Orthorhombic Li2H4O2BrI from first principles

The starting structure is a calculated one from the Open Quantum Materials Database.

How was it computed?
r2SCAN: meta-GGA DFT (our DFT code), gave the structure
G0W0@r2SCAN: many-body GW (VASP), at the r2SCAN geometry

Computing times, on virtual CPUs of a shared AMD EPYC server
Method | k-points | One run
r2SCAN (our DFT code) | 6×4×5 | 35 s on 1 CPU
r2SCAN+D3(BJ) (our DFT code) | 6×4×5 | 16 s on 1 CPU
mTASK (VASP) | 6×4×5 | not given
DD-RSH-CAM (VASP) | 3×2×3 | not given
HSE06 (our DFT code) | 3×2×3 | 23 s on 1 CPU
G0W0@r2SCAN (VASP) | 4×3×3 | not given
evGW@r2SCAN (VASP) | 3×2×3 | not given
G0W0+BSE (VASP) | 6×4×5 | not given
One run is the wall time to compute the 10-atom cell from scratch, at fixed geometry with those k-points, plus any analysis of its bands, orbitals and charges, which differs between methods. One run of DD-RSH-CAM (VASP) leaves out the run for its permittivity. The time of a method with +BSE in its name includes its semilocal bands and screening, but not the run whose gap it borrows.

The G0W0@r2SCAN gap is rough, as its basis and k-mesh aren't fully converged. Spin-orbit coupling is left out of the properties listed below, though the crystal holds I. The formation energy's elemental references include the Br2 molecule and the I2 molecule.

Where are the atoms?
The crystal is orthorhombic (Pmm2). Its primitive cell in JSON:
{"lattice_angstrom": [[0.0, 0.0, -4.2106], [0.0, 6.1923, 0.0], [5.4595, 0.0, 0.0]], "species": ["H", "H", "H", "H", "Li", "Li", "O", "O", "Br", "I"], "fractional": [[0.181, 0.0, 0.3442], [0.819, 0.0, 0.3442], [0.1812, 0.5, 0.6346], [0.8188, 0.5, 0.6346], [0.0, 0.2581, 0.0019], [0.0, 0.7419, 0.0019], [0.0, 0.0, 0.2317], [0.0, 0.5, 0.7457], [0.5, 0.5, 0.2357], [0.5, 0.0, 0.7361]]}

What does the calculation predict?
Property | Method and value
Band gap (eV) | r2SCAN gives 4.46, G0W0@r2SCAN gives 6.52
Formation energy (eV/atom) | r2SCAN gives −1.321
Volume per atom (Å³) | r2SCAN gives 14.23

In r2SCAN the gap is direct; the valence edge is mainly I p. evGW@r2SCAN tends to overestimate gaps. The self-consistent evGW@r2SCAN in the program VASP gives a band gap of 7.21 eV. LDA in our DFT code disagrees on the volume per atom, giving 12.84 Å³. Excitons were added by the Bethe-Salpeter equation (G0W0+BSE, in VASP), on PBEsol bands moved rigidly to the gap of G0W0@r2SCAN. The equation's k-mesh and limited bands can put its refractive index 5% off, or 10% near the absorption edge. Too narrow a borrowed gap puts the excitons too low by as much, and an index too high. In G0W0+BSE, the mean refractive index at 589 nm is 1.81.

What is known of its stability?
At 0 K, r2SCAN finds no imaginary vibration at the zone centre.